Relaxed structures: PdCuNiSn

Hydrostatic pressure was applied to PdCuNiSn. The atoms and the lattice relaxed at each pressure.

PdCuNiSn (F-43m), at 2.5 GPa, relaxed in PBEsol (VASP):
{"group": "F-43m", "cell": {"a": 6.068}, "sites": [["Cu", "4c", 0.25, 0.25, 0.25], ["Ni", "4b", 0, 0, 0.5], ["Pd", "4d", 0.25, 0.25, 0.75], ["Sn", "4a", 0, 0, 0]]}

PdCuNiSn (F-43m), at 5 GPa, relaxed in PBEsol (VASP):
{"group": "F-43m", "cell": {"a": 6.04}, "sites": [["Cu", "4c", 0.25, 0.25, 0.25], ["Ni", "4b", 0, 0, 0.5], ["Pd", "4d", 0.25, 0.25, 0.75], ["Sn", "4a", 0, 0, 0]]}

PdCuNiSn (F-43m), at 7.5 GPa, relaxed in PBEsol (VASP):
{"group": "F-43m", "cell": {"a": 6.014}, "sites": [["Cu", "4c", 0.25, 0.25, 0.25], ["Ni", "4b", 0, 0, 0.5], ["Pd", "4d", 0.25, 0.25, 0.75], ["Sn", "4a", 0, 0, 0]]}
